Relaxed structures: TiMoCo4Ag2

In TiMoCo4Ag2, every Co atom was replaced by Ni, Cu, Ir or Pt. Each began in the structure of TiMoCo4Ag2, and the atoms and the lattice relaxed within its symmetry.

TiMoCo4Ag2 (P-4m2), relaxed in r2SCAN:
{"group": "P-4m2", "cell": {"a": 3.625, "c": 7.881}, "sites": [["Ag", "2g", 0, 0.5, 0.7558], ["Co", "1b", 0.5, 0.5, 0], ["Co", "1c", 0.5, 0.5, 0.5], ["Co", "2g", 0, 0.5, 0.2678], ["Mo", "1d", 0, 0, 0.5], ["Ti", "1a", 0, 0, 0]]}

TiMoNi4Ag2 (P-4m2), spin-polarized, unstable to distortion according to a learned potential, relaxed in PBEsol:
{"group": "P-4m2", "cell": {"a": 3.661, "c": 7.876}, "sites": [["Ag", "2g", 0, 0.5, 0.7548], ["Mo", "1d", 0, 0, 0.5], ["Ni", "1b", 0.5, 0.5, 0], ["Ni", "1c", 0.5, 0.5, 0.5], ["Ni", "2g", 0, 0.5, 0.2475], ["Ti", "1a", 0, 0, 0]]}

TiMoNi4Ag2 (P-4m2), spin-polarized, unstable to distortion according to a learned potential, relaxed in HSE06:
{"group": "P-4m2", "cell": {"a": 3.687, "c": 8.026}, "sites": [["Ag", "2g", 0, 0.5, 0.7553], ["Mo", "1d", 0, 0, 0.5], ["Ni", "1b", 0.5, 0.5, 0], ["Ni", "1c", 0.5, 0.5, 0.5], ["Ni", "2g", 0, 0.5, 0.2335], ["Ti", "1a", 0, 0, 0]]}

TiMoCu4Ag2 (P-4m2), spin-polarized, unstable to distortion according to a learned potential, relaxed in PBEsol:
{"group": "P-4m2", "cell": {"a": 3.72, "c": 8.203}, "sites": [["Ag", "2g", 0, 0.5, 0.7548], ["Cu", "1b", 0.5, 0.5, 0], ["Cu", "1c", 0.5, 0.5, 0.5], ["Cu", "2g", 0, 0.5, 0.2581], ["Mo", "1d", 0, 0, 0.5], ["Ti", "1a", 0, 0, 0]]}

TiMoCu4Ag2 (P-4m2), spin-polarized, unstable to distortion according to a learned potential, relaxed in HSE06:
{"group": "P-4m2", "cell": {"a": 3.818, "c": 8.402}, "sites": [["Ag", "2g", 0, 0.5, 0.7547], ["Cu", "1b", 0.5, 0.5, 0], ["Cu", "1c", 0.5, 0.5, 0.5], ["Cu", "2g", 0, 0.5, 0.2488], ["Mo", "1d", 0, 0, 0.5], ["Ti", "1a", 0, 0, 0]]}

TiMoIr4Ag2 (P-4m2), relaxed in PBEsol:
{"group": "P-4m2", "cell": {"a": 3.83, "c": 8.038}, "sites": [["Ag", "2g", 0, 0.5, 0.7541], ["Ir", "1b", 0.5, 0.5, 0], ["Ir", "1c", 0.5, 0.5, 0.5], ["Ir", "2g", 0, 0.5, 0.2566], ["Mo", "1d", 0, 0, 0.5], ["Ti", "1a", 0, 0, 0]]}

TiMoIr4Ag2 (P-4m2), relaxed in HSE06:
{"group": "P-4m2", "cell": {"a": 3.827, "c": 8.1}, "sites": [["Ag", "2g", 0, 0.5, 0.7547], ["Ir", "1b", 0.5, 0.5, 0], ["Ir", "1c", 0.5, 0.5, 0.5], ["Ir", "2g", 0, 0.5, 0.2582], ["Mo", "1d", 0, 0, 0.5], ["Ti", "1a", 0, 0, 0]]}

TiMoPt4Ag2 (P-4m2), spin-polarized, relaxed in PBEsol:
{"group": "P-4m2", "cell": {"a": 3.918, "c": 8.028}, "sites": [["Ag", "2g", 0, 0.5, 0.7525], ["Mo", "1d", 0, 0, 0.5], ["Pt", "1b", 0.5, 0.5, 0], ["Pt", "1c", 0.5, 0.5, 0.5], ["Pt", "2g", 0, 0.5, 0.2475], ["Ti", "1a", 0, 0, 0]]}

TiMoPt4Ag2 (P-4m2), spin-polarized, relaxed in HSE06:
{"group": "P-4m2", "cell": {"a": 3.961, "c": 8.059}, "sites": [["Ag", "2g", 0, 0.5, 0.7529], ["Mo", "1d", 0, 0, 0.5], ["Pt", "1b", 0.5, 0.5, 0], ["Pt", "1c", 0.5, 0.5, 0.5], ["Pt", "2g", 0, 0.5, 0.2415], ["Ti", "1a", 0, 0, 0]]}

TiMoPt4Ag2 (P-4m2), held on the lattice of TiMoCo4Ag2, relaxed in r2SCAN:
{"group": "P-4m2", "cell": {"a": 3.625, "c": 7.881}, "sites": [["Ag", "2g", 0, 0.5, 0.7538], ["Mo", "1d", 0, 0, 0.5], ["Pt", "1b", 0.5, 0.5, 0], ["Pt", "1c", 0.5, 0.5, 0.5], ["Pt", "2g", 0, 0.5, 0.2468], ["Ti", "1a", 0, 0, 0]]}

TiMoPt4Ag2 (P-4m2), held on the lattice of TiMoCo4Ag2, relaxed in PBEsol:
{"group": "P-4m2", "cell": {"a": 3.612, "c": 7.814}, "sites": [["Ag", "2g", 0, 0.5, 0.7537], ["Mo", "1d", 0, 0, 0.5], ["Pt", "1b", 0.5, 0.5, 0], ["Pt", "1c", 0.5, 0.5, 0.5], ["Pt", "2g", 0, 0.5, 0.2474], ["Ti", "1a", 0, 0, 0]]}

TiMoPt4Ag2 (P-4m2), held on the lattice of TiMoCo4Ag2, relaxed in HSE06:
{"group": "P-4m2", "cell": {"a": 3.601, "c": 7.896}, "sites": [["Ag", "2g", 0, 0.5, 0.7535], ["Mo", "1d", 0, 0, 0.5], ["Pt", "1b", 0.5, 0.5, 0], ["Pt", "1c", 0.5, 0.5, 0.5], ["Pt", "2g", 0, 0.5, 0.2449], ["Ti", "1a", 0, 0, 0]]}
